Relaxed structures: HfNbN2

A uniaxial stress strained HfNbN2 along [11-20]. Positive strain is tensile. The atoms and the rest of the lattice relaxed, so that the only stress is the imposed one.

HfNbN2 (P-6m2), -1% uniaxial strain along [11-20], relaxed in PBEsol (our DFT code):
{"group": "Amm2", "cell": {"a": 5.513, "b": 2.995, "c": 5.255}, "sites": [["Hf", "2b", 0.5, 0, 0.3326], ["N", "4c", 0.2427, 0, 0.0001], ["Nb", "2a", 0, 0, 0.6671]]}

HfNbN2 (P-6m2), -1% uniaxial strain along [11-20], relaxed in PBE (Quantum ESPRESSO):
{"group": "Amm2", "cell": {"a": 5.566, "b": 3.021, "c": 5.302}, "sites": [["Hf", "2b", 0.5, 0, 0.3328], ["N", "4c", 0.2429, 0, 0.0001], ["Nb", "2a", 0, 0, 0.667]]}

HfNbN2 (P-6m2), +1% uniaxial strain along [11-20], relaxed in PBEsol (our DFT code):
{"group": "Amm2", "cell": {"a": 5.492, "b": 3.055, "c": 5.224}, "sites": [["Hf", "2b", 0.5, 0, 0.6661], ["N", "4c", 0.2429, 0, 0.0001], ["Nb", "2a", 0, 0, 0.3338]]}

HfNbN2 (P-6m2), +1% uniaxial strain along [11-20], relaxed in PBE (Quantum ESPRESSO):
{"group": "Amm2", "cell": {"a": 5.546, "b": 3.083, "c": 5.271}, "sites": [["Hf", "2b", 0.5, 0, 0.6662], ["N", "4c", 0.2431, 0, 0.0001], ["Nb", "2a", 0, 0, 0.3335]]}

HfNbN2 (P-6m2), +2% uniaxial strain along [11-20], relaxed in PBEsol (our DFT code):
{"group": "Amm2", "cell": {"a": 5.481, "b": 3.085, "c": 5.21}, "sites": [["Hf", "2b", 0.5, 0, 0.6656], ["N", "4c", 0.243, 0, 0.0002], ["Nb", "2a", 0, 0, 0.334]]}

HfNbN2 (P-6m2), +2% uniaxial strain along [11-20], relaxed in PBE (Quantum ESPRESSO):
{"group": "Amm2", "cell": {"a": 5.536, "b": 3.113, "c": 5.256}, "sites": [["Hf", "2b", 0.5, 0, 0.666], ["N", "4c", 0.2433, 0, 0.0002], ["Nb", "2a", 0, 0, 0.3336]]}

HfNbN2 (P-6m2), +2% uniaxial strain along [11-20], relaxed in r2SCAN (our DFT code):
{"group": "Amm2", "cell": {"a": 5.533, "b": 3.101, "c": 5.236}, "sites": [["Hf", "2b", 0.5, 0, 0.666], ["N", "4c", 0.2436, 0, 0.0002], ["Nb", "2a", 0, 0, 0.3336]]}

HfNbN2 (P-6m2), +2% uniaxial strain along [11-20], other dimensions held, relaxed in PBEsol (our DFT code):
{"group": "Amm2", "cell": {"a": 5.502, "b": 3.085, "c": 5.239}, "sites": [["Hf", "2b", 0.5, 0, 0.666], ["N", "4c", 0.243, 0, 0.0001], ["Nb", "2a", 0, 0, 0.3337]]}

HfNbN2 (P-6m2), +2% uniaxial strain along [11-20], other dimensions held, relaxed in PBE (Quantum ESPRESSO):
{"group": "Amm2", "cell": {"a": 5.556, "b": 3.113, "c": 5.286}, "sites": [["Hf", "2b", 0.5, 0, 0.6663], ["N", "4c", 0.2432, 0, 0.0002], ["Nb", "2a", 0, 0, 0.3334]]}
